Relaxed structures: GaAlN2

The Al and Ga atoms of GaAlN2 were arranged in different patterns on the sites that they share. All patterns used one cell of 16 atoms with 8 of these sites, and the atoms and the lattice relaxed.

GaAlN2 (Cm), relaxed in PBE (ABINIT):
{"group": "Cm", "cell": {"a": 10.503, "b": 3.168, "c": 5.48, "beta": 100.12}, "sites": [["Al", "2a", 0.2453, 0.5, 0.238], ["Al", "2a", 0.4975, 0.5, 0.9921], ["Ga", "2a", 0.2475, 0, 0.7436], ["Ga", "2a", 0.4952, 0, 0.4878], ["N", "2a", 0.1819, 0, 0.0613], ["N", "2a", 0.1859, 0.5, 0.546], ["N", "2a", 0.4292, 0.5, 0.292], ["N", "2a", 0.4387, 0, 0.8126]]}

GaAlN2 (R3m), R3m order with 50% unlike pairs, relaxed in PBE (ABINIT):
{"group": "R3m", "cell": {"a": 3.166, "c": 15.517}, "sites": [["Al", "3a", 0, 0, 0.9806], ["Ga", "3a", 0, 0, 0.4811], ["N", "3a", 0, 0, 0.103], ["N", "3a", 0, 0, 0.6088]]}

GaAlN2 (R3m), R3m order with 25% unlike pairs, relaxed in PBE (ABINIT):
{"group": "R3m", "cell": {"a": 3.166, "c": 31.043}, "sites": [["Al", "3a", 0, 0, 0.0106], ["Al", "3a", 0, 0, 0.7586], ["Ga", "3a", 0, 0, 0.2606], ["Ga", "3a", 0, 0, 0.5085], ["N", "3a", 0, 0, 0.1972], ["N", "3a", 0, 0, 0.4447], ["N", "3a", 0, 0, 0.697], ["N", "3a", 0, 0, 0.9494]]}
